Y6HfTiO2 (Pmma)

This crystal was modelled from Y3ZrO (Pm-3m) by replacing Zr by Hf, then making a 2 + 2 superlattice of Hf and Ti (110) planes (on the ordered crystal's own axes).

How was it computed?
We optimised the atoms and lattice with plane-wave PBEsol in VASP, keeping the symmetry. For comparison we relaxed it with the machine-learned potential MACE-MPA-0.

Computing times, on virtual CPUs of a shared Intel Xeon server
Method | k-points | One run
PBEsol (VASP) | 7×5×2 | not given
r2SCAN (Quantum ESPRESSO) | 7×5×2 | 32 min on 16 CPUs
MACE-MPA-0 | n/a | under 1 s on 1 CPU
PBEsol+DMFT (w2dynamics) | 8×6×4 | not given
One run is the wall time to compute the 20-atom cell from scratch, at fixed geometry with those k-points, plus any analysis of its bands, orbitals and charges, which differs between methods. DMFT's k-points and times are for primitive cells, which can have fewer atoms, and one run covers its bands and all the iterations of its loop.

The density of states is a broadened average over interpolated bands, and can be 20% or more from the value at the Fermi level itself.

What does the calculation predict?
Property | Method and value
Formation energy (eV/atom) | PBEsol gives −1.104, MACE-MPA-0 gives −1.099
Volume per atom (Å³) | PBEsol gives 21.23, MACE-MPA-0 gives 22.51
Bulk modulus (GPa) | MACE-MPA-0 gives 77
Density of states within 0.4 eV of E_F (states/eV per atom) | PBEsol gives 1.16

It has no band gap in PBEsol, and the states at the Fermi level are mainly Y d and Ti d. Dynamical mean-field theory (PBEsol+DMFT in w2dynamics; U = 4.6 eV and J = 0.57 eV on Ti d; a static U of 8 eV on O p) describes the paramagnet at 600 K. Such results depend on U and J, and some true Mott insulators stay metals. The paramagnet is a Fermi liquid. It has a mass enhancement of 1.2 and unscreened d moments of up to 0.9 μB.

What is known of its stability?
At 0 K, MACE-MPA-0 finds a vibration that is very soft or unstable.

Where are the atoms?
The crystal is orthorhombic (Pmma). Its primitive cell in POSCAR format:
Y6HfTiO2
1.0
4.736 0 0
0 6.6964 0
0 0 13.3895
O Y Ti Hf
4 12 2 2
Direct
0.5 0.5 0.0017
0.5 0.5 0.4982
0.5 0 0.2483
0.5 0 0.7518
0.5 0.25 0.125
0.5 0.25 0.625
0.5 0.7493 0.3739
0.5 0.7507 0.8761
0.5 0.75 0.125
0.5 0.75 0.625
0.5 0.2507 0.3739
0.5 0.2493 0.8761
0 0.5 0.0013
0 0.5 0.4987
0 0 0.2487
0 0 0.7513
0 0 0.0006
0 0.5 0.2494
0 0 0.4995
0 0.5 0.7505